Relaxed structures: Ta2Se3

Biaxial strain was applied to Ta2Se3 in the (100) plane. Positive strain is tensile. The atoms and the rest of the lattice relaxed, so that the only stress is the imposed one.

Ta2Se3 (P21/m), relaxed in r2SCAN:
{"group": "P2_1/m", "cell": {"a": 6.612, "b": 3.425, "c": 9.271, "beta": 104.43}, "sites": [["Se", "2e", 0.0333, 0.25, 0.3418], ["Se", "2e", 0.2714, 0.25, 0.9874], ["Se", "2e", 0.4756, 0.25, 0.7048], ["Ta", "2e", 0.1139, 0.75, 0.1331], ["Ta", "2e", 0.3244, 0.75, 0.5011]]}

Ta2Se3 (P21/m), relaxed in HSE06:
{"group": "P2_1/m", "cell": {"a": 6.573, "b": 3.402, "c": 9.204, "beta": 104.19}, "sites": [["Se", "2e", 0.0298, 0.25, 0.3426], ["Se", "2e", 0.2732, 0.25, 0.9871], ["Se", "2e", 0.4766, 0.25, 0.7062], ["Ta", "2e", 0.1128, 0.75, 0.1335], ["Ta", "2e", 0.3232, 0.75, 0.5018]]}

Ta2Se3 (P21/m), relaxed in HISS:
{"group": "P2_1/m", "cell": {"a": 6.555, "b": 3.42, "c": 9.178, "beta": 104.36}, "sites": [["Se", "2e", 0.0347, 0.25, 0.3425], ["Se", "2e", 0.2721, 0.25, 0.9874], ["Se", "2e", 0.4749, 0.25, 0.7059], ["Ta", "2e", 0.114, 0.75, 0.1331], ["Ta", "2e", 0.3263, 0.75, 0.5028]]}

Ta2Se3 (P21/m), -1.5% biaxial strain in the (100) plane, relaxed in r2SCAN:
{"group": "P2_1/m", "cell": {"a": 6.66, "b": 3.374, "c": 9.131, "beta": 103.95}, "sites": [["Se", "2e", 0.0318, 0.25, 0.3435], ["Se", "2e", 0.27, 0.25, 0.9829], ["Se", "2e", 0.4791, 0.25, 0.7078], ["Ta", "2e", 0.113, 0.75, 0.1332], ["Ta", "2e", 0.3232, 0.75, 0.5021]]}

Ta2Se3 (P21/m), -1.5% biaxial strain in the (100) plane, relaxed in PBEsol:
{"group": "P2_1/m", "cell": {"a": 6.572, "b": 3.308, "c": 8.981, "beta": 103.52}, "sites": [["Se", "2e", 0.0212, 0.25, 0.3444], ["Se", "2e", 0.2742, 0.25, 0.9804], ["Se", "2e", 0.4826, 0.25, 0.7104], ["Ta", "2e", 0.1125, 0.75, 0.1356], ["Ta", "2e", 0.316, 0.75, 0.5026]]}

Ta2Se3 (P21/m), -1.5% biaxial strain in the (100) plane, relaxed in HSE06:
{"group": "P2_1/m", "cell": {"a": 6.627, "b": 3.352, "c": 9.067, "beta": 103.83}, "sites": [["Se", "2e", 0.0285, 0.25, 0.3441], ["Se", "2e", 0.2715, 0.25, 0.9826], ["Se", "2e", 0.4799, 0.25, 0.709], ["Ta", "2e", 0.1124, 0.75, 0.1337], ["Ta", "2e", 0.322, 0.75, 0.5024]]}

Ta2Se3 (P21/m), -1.5% biaxial strain in the (100) plane, relaxed in HISS:
{"group": "P2_1/m", "cell": {"a": 6.603, "b": 3.369, "c": 9.039, "beta": 103.88}, "sites": [["Se", "2e", 0.0321, 0.25, 0.3443], ["Se", "2e", 0.2714, 0.25, 0.9836], ["Se", "2e", 0.4785, 0.25, 0.7089], ["Ta", "2e", 0.1124, 0.75, 0.1327], ["Ta", "2e", 0.3246, 0.75, 0.5033]]}

Ta2Se3 (P21/m), -0.75% biaxial strain in the (100) plane, relaxed in r2SCAN:
{"group": "P2_1/m", "cell": {"a": 6.634, "b": 3.4, "c": 9.2, "beta": 104.16}, "sites": [["Se", "2e", 0.0324, 0.25, 0.3427], ["Se", "2e", 0.2708, 0.25, 0.9852], ["Se", "2e", 0.4774, 0.25, 0.7063], ["Ta", "2e", 0.1133, 0.75, 0.133], ["Ta", "2e", 0.3237, 0.75, 0.5016]]}

Ta2Se3 (P21/m), -0.75% biaxial strain in the (100) plane, relaxed in PBEsol:
{"group": "P2_1/m", "cell": {"a": 6.539, "b": 3.333, "c": 9.049, "beta": 103.64}, "sites": [["Se", "2e", 0.0217, 0.25, 0.3437], ["Se", "2e", 0.2752, 0.25, 0.9827], ["Se", "2e", 0.4806, 0.25, 0.709], ["Ta", "2e", 0.1127, 0.75, 0.1356], ["Ta", "2e", 0.3164, 0.75, 0.5022]]}

Ta2Se3 (P21/m), -0.75% biaxial strain in the (100) plane, relaxed in HSE06:
{"group": "P2_1/m", "cell": {"a": 6.601, "b": 3.378, "c": 9.137, "beta": 104.0}, "sites": [["Se", "2e", 0.029, 0.25, 0.3433], ["Se", "2e", 0.2726, 0.25, 0.9849], ["Se", "2e", 0.4784, 0.25, 0.7075], ["Ta", "2e", 0.1123, 0.75, 0.1334], ["Ta", "2e", 0.3223, 0.75, 0.502]]}

Ta2Se3 (P21/m), -0.75% biaxial strain in the (100) plane, relaxed in HISS:
{"group": "P2_1/m", "cell": {"a": 6.576, "b": 3.395, "c": 9.108, "beta": 104.12}, "sites": [["Se", "2e", 0.0338, 0.25, 0.3435], ["Se", "2e", 0.2716, 0.25, 0.9853], ["Se", "2e", 0.4765, 0.25, 0.7075], ["Ta", "2e", 0.1135, 0.75, 0.133], ["Ta", "2e", 0.3259, 0.75, 0.5034]]}

Ta2Se3 (P21/m), +0.75% biaxial strain in the (100) plane, relaxed in r2SCAN:
{"group": "P2_1/m", "cell": {"a": 6.588, "b": 3.451, "c": 9.34, "beta": 104.72}, "sites": [["Se", "2e", 0.034, 0.25, 0.3409], ["Se", "2e", 0.2717, 0.25, 0.9897], ["Se", "2e", 0.4737, 0.25, 0.7032], ["Ta", "2e", 0.1147, 0.75, 0.1334], ["Ta", "2e", 0.3251, 0.75, 0.5006]]}

Ta2Se3 (P21/m), +0.75% biaxial strain in the (100) plane, relaxed in PBEsol:
{"group": "P2_1/m", "cell": {"a": 6.481, "b": 3.383, "c": 9.186, "beta": 103.93}, "sites": [["Se", "2e", 0.0227, 0.25, 0.3424], ["Se", "2e", 0.277, 0.25, 0.9874], ["Se", "2e", 0.4773, 0.25, 0.7061], ["Ta", "2e", 0.1129, 0.75, 0.1359], ["Ta", "2e", 0.3171, 0.75, 0.5015]]}

Ta2Se3 (P21/m), +0.75% biaxial strain in the (100) plane, relaxed in HSE06:
{"group": "P2_1/m", "cell": {"a": 6.553, "b": 3.429, "c": 9.275, "beta": 104.54}, "sites": [["Se", "2e", 0.0319, 0.25, 0.3417], ["Se", "2e", 0.2731, 0.25, 0.989], ["Se", "2e", 0.4744, 0.25, 0.7046], ["Ta", "2e", 0.1141, 0.75, 0.134], ["Ta", "2e", 0.3246, 0.75, 0.5016]]}

Ta2Se3 (P21/m), +0.75% biaxial strain in the (100) plane, relaxed in HISS:
{"group": "P2_1/m", "cell": {"a": 6.538, "b": 3.446, "c": 9.246, "beta": 104.64}, "sites": [["Se", "2e", 0.0354, 0.25, 0.3414], ["Se", "2e", 0.2727, 0.25, 0.9896], ["Se", "2e", 0.4735, 0.25, 0.7042], ["Ta", "2e", 0.1144, 0.75, 0.1331], ["Ta", "2e", 0.3264, 0.75, 0.502]]}

Ta2Se3 (P21/m), +1.5% biaxial strain in the (100) plane, relaxed in r2SCAN:
{"group": "P2_1/m", "cell": {"a": 6.583, "b": 3.477, "c": 9.41, "beta": 105.21}, "sites": [["Se", "2e", 0.036, 0.25, 0.3394], ["Se", "2e", 0.2714, 0.25, 0.9916], ["Se", "2e", 0.4715, 0.25, 0.7014], ["Ta", "2e", 0.116, 0.75, 0.1337], ["Ta", "2e", 0.326, 0.75, 0.4995]]}

Ta2Se3 (P21/m), +1.5% biaxial strain in the (100) plane, relaxed in PBEsol:
{"group": "P2_1/m", "cell": {"a": 6.452, "b": 3.409, "c": 9.254, "beta": 104.12}, "sites": [["Se", "2e", 0.023, 0.25, 0.3418], ["Se", "2e", 0.278, 0.25, 0.99], ["Se", "2e", 0.4759, 0.25, 0.7045], ["Ta", "2e", 0.113, 0.75, 0.136], ["Ta", "2e", 0.3174, 0.75, 0.5011]]}

Ta2Se3 (P21/m), +1.5% biaxial strain in the (100) plane, relaxed in HSE06:
{"group": "P2_1/m", "cell": {"a": 6.537, "b": 3.454, "c": 9.344, "beta": 104.87}, "sites": [["Se", "2e", 0.033, 0.25, 0.3406], ["Se", "2e", 0.2734, 0.25, 0.9912], ["Se", "2e", 0.4729, 0.25, 0.7029], ["Ta", "2e", 0.1148, 0.75, 0.1343], ["Ta", "2e", 0.3252, 0.75, 0.501]]}

Ta2Se3 (P21/m), +1.5% biaxial strain in the (100) plane, relaxed in HISS:
{"group": "P2_1/m", "cell": {"a": 6.524, "b": 3.472, "c": 9.315, "beta": 104.97}, "sites": [["Se", "2e", 0.0362, 0.25, 0.3403], ["Se", "2e", 0.2732, 0.25, 0.9918], ["Se", "2e", 0.4721, 0.25, 0.7024], ["Ta", "2e", 0.1149, 0.75, 0.1331], ["Ta", "2e", 0.3265, 0.75, 0.5011]]}

Ta2Se3 (P21/m), +1.5% biaxial strain in the (100) plane, other dimensions held, relaxed in r2SCAN:
{"group": "P2_1/m", "cell": {"a": 6.614, "b": 3.477, "c": 9.41, "beta": 104.61}, "sites": [["Se", "2e", 0.0381, 0.25, 0.3405], ["Se", "2e", 0.2692, 0.25, 0.99], ["Se", "2e", 0.4729, 0.25, 0.7021], ["Ta", "2e", 0.1155, 0.75, 0.1337], ["Ta", "2e", 0.3272, 0.75, 0.5007]]}

Ta2Se3 (P21/m), +1.5% biaxial strain in the (100) plane, other dimensions held, relaxed in PBEsol:
{"group": "P2_1/m", "cell": {"a": 6.515, "b": 3.409, "c": 9.255, "beta": 103.98}, "sites": [["Se", "2e", 0.0255, 0.25, 0.3426], ["Se", "2e", 0.2749, 0.25, 0.9883], ["Se", "2e", 0.4773, 0.25, 0.7048], ["Ta", "2e", 0.1132, 0.75, 0.136], ["Ta", "2e", 0.3186, 0.75, 0.5014]]}

Ta2Se3 (P21/m), +1.5% biaxial strain in the (100) plane, other dimensions held, relaxed in HSE06:
{"group": "P2_1/m", "cell": {"a": 6.584, "b": 3.454, "c": 9.344, "beta": 104.5}, "sites": [["Se", "2e", 0.0357, 0.25, 0.3414], ["Se", "2e", 0.2707, 0.25, 0.9894], ["Se", "2e", 0.4741, 0.25, 0.7035], ["Ta", "2e", 0.1148, 0.75, 0.1342], ["Ta", "2e", 0.3267, 0.75, 0.5018]]}

Ta2Se3 (P21/m), +1.5% biaxial strain in the (100) plane, other dimensions held, relaxed in HISS:
{"group": "P2_1/m", "cell": {"a": 6.565, "b": 3.472, "c": 9.316, "beta": 104.6}, "sites": [["Se", "2e", 0.0385, 0.25, 0.3411], ["Se", "2e", 0.2709, 0.25, 0.9902], ["Se", "2e", 0.4732, 0.25, 0.7029], ["Ta", "2e", 0.1148, 0.75, 0.133], ["Ta", "2e", 0.3277, 0.75, 0.5019]]}
